Relaxed structures: Nb6MnMg

A uniaxial stress strained Nb6MnMg along [111]. Positive strain is tensile. The atoms and the rest of the lattice relaxed, so that the only stress is the imposed one.

Nb6MnMg (Pm-3), relaxed in r2SCAN+SOC (our DFT code):
{"group": "Pm-3", "cell": {"a": 5.157}, "sites": [["Mg", "1b", 0.5, 0.5, 0.5], ["Mn", "1a", 0, 0, 0], ["Nb", "6f", 0, 0.5, 0.2402]]}

Nb6MnMg (Pm-3), relaxed in OFR2 (VASP):
{"group": "Pm-3", "cell": {"a": 5.127}, "sites": [["Mg", "1b", 0.5, 0.5, 0.5], ["Mn", "1a", 0, 0, 0], ["Nb", "6f", 0, 0.5, 0.2408]]}

Nb6MnMg (Pm-3), -0.8% uniaxial strain along [111], relaxed in r2SCAN (our DFT code):
{"group": "R-3", "cell": {"a": 7.32, "c": 8.862}, "sites": [["Mg", "3b", 0, 0, 0.5], ["Mn", "3a", 0, 0, 0], ["Nb", "18f", 0.0057, 0.2524, 0.7541]]}

Nb6MnMg (Pm-3), -0.8% uniaxial strain along [111], relaxed in PBEsol (our DFT code):
{"group": "R-3", "cell": {"a": 7.259, "c": 8.791}, "sites": [["Mg", "3b", 0, 0, 0.5], ["Mn", "3a", 0, 0, 0], ["Nb", "18f", 0.0057, 0.2526, 0.7538]]}

Nb6MnMg (Pm-3), -0.8% uniaxial strain along [111], relaxed in r2SCAN+SOC (our DFT code):
{"group": "R-3", "cell": {"a": 7.319, "c": 8.861}, "sites": [["Mg", "3b", 0, 0, 0.5], ["Mn", "3a", 0, 0, 0], ["Nb", "18f", 0.0058, 0.2524, 0.7541]]}

Nb6MnMg (Pm-3), -0.8% uniaxial strain along [111], relaxed in OFR2 (VASP):
{"group": "R-3", "cell": {"a": 7.275, "c": 8.809}, "sites": [["Mg", "3b", 0, 0, 0.5], ["Mn", "3a", 0, 0, 0], ["Nb", "18f", 0.0054, 0.2523, 0.7538]]}

Nb6MnMg (Pm-3), -0.8% uniaxial strain along [111], relaxed in HSE06 (our DFT code):
{"group": "R-3", "cell": {"a": 7.295, "c": 8.82}, "sites": [["Mg", "3b", 0, 0, 0.5], ["Mn", "3a", 0, 0, 0], ["Nb", "18f", 0.0049, 0.251, 0.7551]]}

Nb6MnMg (Pm-3), -1.6% uniaxial strain along [111], relaxed in r2SCAN (our DFT code):
{"group": "R-3", "cell": {"a": 7.346, "c": 8.791}, "sites": [["Mg", "3b", 0, 0, 0.5], ["Mn", "3a", 0, 0, 0], ["Nb", "18f", 0.0049, 0.2514, 0.755]]}

Nb6MnMg (Pm-3), -1.6% uniaxial strain along [111], relaxed in PBEsol (our DFT code):
{"group": "R-3", "cell": {"a": 7.284, "c": 8.72}, "sites": [["Mg", "3b", 0, 0, 0.5], ["Mn", "3a", 0, 0, 0], ["Nb", "18f", 0.005, 0.2519, 0.7545]]}

Nb6MnMg (Pm-3), -1.6% uniaxial strain along [111], relaxed in r2SCAN+SOC (our DFT code):
{"group": "R-3", "cell": {"a": 7.345, "c": 8.79}, "sites": [["Mg", "3b", 0, 0, 0.5], ["Mn", "3a", 0, 0, 0], ["Nb", "18f", 0.0049, 0.2514, 0.755]]}

Nb6MnMg (Pm-3), -1.6% uniaxial strain along [111], relaxed in OFR2 (VASP):
{"group": "R-3", "cell": {"a": 7.3, "c": 8.738}, "sites": [["Mg", "3b", 0, 0, 0.5], ["Mn", "3a", 0, 0, 0], ["Nb", "18f", 0.0047, 0.2516, 0.7546]]}

Nb6MnMg (Pm-3), -1.6% uniaxial strain along [111], relaxed in HSE06 (our DFT code):
{"group": "R-3", "cell": {"a": 7.344, "c": 8.749}, "sites": [["Mg", "3b", 0, 0, 0.5], ["Mn", "3a", 0, 0, 0], ["Nb", "18f", 0.0021, 0.2471, 0.7581]]}

Nb6MnMg (Pm-3), -2.4% uniaxial strain along [111], relaxed in r2SCAN (our DFT code):
{"group": "R-3", "cell": {"a": 7.375, "c": 8.719}, "sites": [["Mg", "3b", 0, 0, 0.5], ["Mn", "3a", 0, 0, 0], ["Nb", "18f", 0.0039, 0.2504, 0.756]]}

Nb6MnMg (Pm-3), -2.4% uniaxial strain along [111], relaxed in PBEsol (our DFT code):
{"group": "R-3", "cell": {"a": 7.31, "c": 8.649}, "sites": [["Mg", "3b", 0, 0, 0.5], ["Mn", "3a", 0, 0, 0], ["Nb", "18f", 0.0044, 0.2512, 0.7552]]}

Nb6MnMg (Pm-3), -2.4% uniaxial strain along [111], relaxed in r2SCAN+SOC (our DFT code):
{"group": "R-3", "cell": {"a": 7.374, "c": 8.718}, "sites": [["Mg", "3b", 0, 0, 0.5], ["Mn", "3a", 0, 0, 0], ["Nb", "18f", 0.0039, 0.2503, 0.7561]]}

Nb6MnMg (Pm-3), -2.4% uniaxial strain along [111], relaxed in OFR2 (VASP):
{"group": "R-3", "cell": {"a": 7.328, "c": 8.667}, "sites": [["Mg", "3b", 0, 0, 0.5], ["Mn", "3a", 0, 0, 0], ["Nb", "18f", 0.0039, 0.2507, 0.7555]]}

Nb6MnMg (Pm-3), -2.4% uniaxial strain along [111], relaxed in HSE06 (our DFT code):
{"group": "R-3", "cell": {"a": 7.392, "c": 8.678}, "sites": [["Mg", "3b", 0, 0, 0.5], ["Mn", "3a", 0, 0, 0], ["Nb", "18f", 0.0009, 0.7565, 0.2386]]}

Nb6MnMg (Pm-3), -2.4% uniaxial strain along [111], other dimensions held, relaxed in r2SCAN (our DFT code):
{"group": "R-3", "cell": {"a": 7.294, "c": 8.719}, "sites": [["Mg", "3b", 0, 0, 0.5], ["Mn", "3a", 0, 0, 0], ["Nb", "18f", 0.0048, 0.2514, 0.7549]]}

Nb6MnMg (Pm-3), -2.4% uniaxial strain along [111], other dimensions held, relaxed in PBEsol (our DFT code):
{"group": "R-3", "cell": {"a": 7.236, "c": 8.649}, "sites": [["Mg", "3b", 0, 0, 0.5], ["Mn", "3a", 0, 0, 0], ["Nb", "18f", 0.005, 0.2518, 0.7544]]}

Nb6MnMg (Pm-3), -2.4% uniaxial strain along [111], other dimensions held, relaxed in r2SCAN+SOC (our DFT code):
{"group": "R-3", "cell": {"a": 7.293, "c": 8.718}, "sites": [["Mg", "3b", 0, 0, 0.5], ["Mn", "3a", 0, 0, 0], ["Nb", "18f", 0.0049, 0.2514, 0.7549]]}

Nb6MnMg (Pm-3), -2.4% uniaxial strain along [111], other dimensions held, relaxed in OFR2 (VASP):
{"group": "R-3", "cell": {"a": 7.251, "c": 8.667}, "sites": [["Mg", "3b", 0, 0, 0.5], ["Mn", "3a", 0, 0, 0], ["Nb", "18f", 0.0046, 0.2515, 0.7545]]}

Nb6MnMg (Pm-3), -2.4% uniaxial strain along [111], other dimensions held, relaxed in HSE06 (our DFT code):
{"group": "R-3", "cell": {"a": 7.26, "c": 8.678}, "sites": [["Mg", "3b", 0, 0, 0.5], ["Mn", "3a", 0, 0, 0], ["Nb", "18f", 0.0036, 0.2495, 0.7565]]}
